Relaxed structures: Li2GeWO6

Films of Li2GeWO6 with (11-20) faces were cut to different thicknesses. Each has the bulk's composition, and bare surfaces. Indices refer to the conventional cell of the ordered crystal (R-3). The in-plane lattice was held at the bulk's, and all atoms relaxed.

The (11-20) surface of Li2GeWO6 (R-3), 7.6 Å film, relaxed in PBE (Quantum ESPRESSO):
30
Lattice="7.3285 -0.0017 0 -0.3159 5.2835 0 0 0 20.0384" pbc="T T F"
O 0.204 2.941 5.881
O 3.915 1.448 6.477
Li 2.415 0.486 6.984
Li 5.208 0.105 7.182
W -0.068 2.635 7.568
O 5.484 3.365 7.569
Ge 3.717 2.67 7.696
O 1.83 2.301 7.9
O 6.865 0.883 8.036
O 3.245 4.466 8.201
O 0.157 3.731 9.196
O 4.117 1.694 9.256
O 1.814 0.509 9.937
Li 1.602 2.498 9.877
Ge 0 0 10.019
W 3.664 -0.001 10.019
O 5.199 4.773 10.101
Li 5.411 2.784 10.161
O 6.855 1.551 10.842
O 2.896 3.588 10.782
O 3.767 0.816 11.837
O 0.148 4.399 12.002
O 5.183 2.981 12.139
Ge 3.295 2.611 12.342
O 1.528 1.917 12.47
W 7.081 2.647 12.471
Li 1.804 5.177 12.856
Li 4.598 4.796 13.055
O 3.097 3.833 13.562
O 6.809 2.341 14.158

The (11-20) surface of Li2GeWO6 (R-3), 10.1 Å film, relaxed in PBE (Quantum ESPRESSO):
40
Lattice="7.3285 -0.0017 0 -0.3159 5.2835 0 0 0 22.5743" pbc="T T F"
O 4.016 1.456 6.286
O 0.633 4.434 6.306
Li 2.335 0.588 6.501
Li 5.381 0.26 6.991
O 5.603 3.472 7.149
O 1.828 2.329 7.452
Ge 3.891 2.674 7.522
W 0.153 3.183 7.463
O 6.848 1.257 8.046
O 3.392 4.482 8.114
O 4.201 1.842 9.111
O 0.238 3.981 9.097
Ge 7.218 0.456 9.617
W 3.629 0.06 9.829
O 1.837 0.732 9.817
O 5.304 4.899 10.073
Li 1.432 2.705 10.353
Li 5.256 2.868 10.428
O 2.924 3.814 10.7
O 6.985 1.762 10.879
O 3.85 0.877 11.696
O 0.267 4.111 11.875
Li 5.263 5.055 12.146
Li 1.758 5.219 12.222
O 5.215 3.023 12.502
W -0.123 2.581 12.746
O 1.669 1.909 12.757
Ge 3.616 2.183 12.958
O 6.633 0.797 13.464
O 2.952 3.943 13.477
O 3.986 1.382 14.529
O -0.202 3.443 14.46
O 1.679 0.311 15.122
W 3.037 4.741 15.111
Ge 6.628 5.249 15.053
O 4.915 4.451 15.426
Li 5.454 2.379 15.584
Li 1.171 2.053 16.073
O 6.819 1.183 16.288
O 2.557 3.49 16.268
